LiAgP2Se6 (C2)

LiAgP2Se6 was built from LiAgP2Te6 (C2; itself made from AgPS3 by substitution) by replacing Te by Se.

GPAW relaxed the cell in PBEsol, with GPAW's PBE PAW data sets, plane waves to 500 eV, Gaussian smearing of 0.02 eV. That geometry also served for SCAN (VASP).

Computing times, on virtual CPUs of a shared server
Method | k-points | One run
PBEsol (GPAW) | 4×4×5 | 2.4 min on 2 CPUs
SCAN (VASP) | 4×4×5 | not given
One run is the wall time to compute the 10-atom cell from scratch, at fixed geometry with those k-points, plus any analysis of its bands, orbitals and charges, which differs between methods.

The formation energy's elemental references include orthorhombic P. In PBEsol, the conduction edge lies off the points of symmetry and was only roughly located, which at times puts the electron mass 10% or more off. In PBEsol, the valence edge lies off the points of symmetry and was only roughly located, which at times puts the hole mass 10% or more off.

Property | PBEsol | SCAN
Band gap (eV) | 0.58 | 0.87
Formation energy (eV/atom) | −0.229 | n/a
Volume per atom (Å³) | 22.47 | n/a
Harmonic-mean electron mass (m_e) | 0.509 | n/a
Harmonic-mean hole mass (m_e) | 0.42 | n/a

In PBEsol the gap is indirect; the valence edge is mainly Se p and Ag d. The machine-learned potential SevenNet-0 has no result, as it relaxes the parent to another structure.

Monoclinic, C2 (No. 5), with a = 11.222 Å, b = 7.127 Å, c = 6.637 Å, β = 122.2°
Li 2a (0, 0.273, 0)
P 4c (0.3405, 0.002, 0.414)
Ag 2a (0, 0.719, 0)
Se 4c (0.2805, 0.001, 0.685), 2b (0, 0.743, 1/2), 2b (0, 0.262, 1/2), 4c (0.1746, 0.999, 0.039)

Li has 4 Se at 2.68 to 2.76 Å; Ag has 4 Se at 2.71 Å; P has 4 Se at 2.17 to 2.32 Å.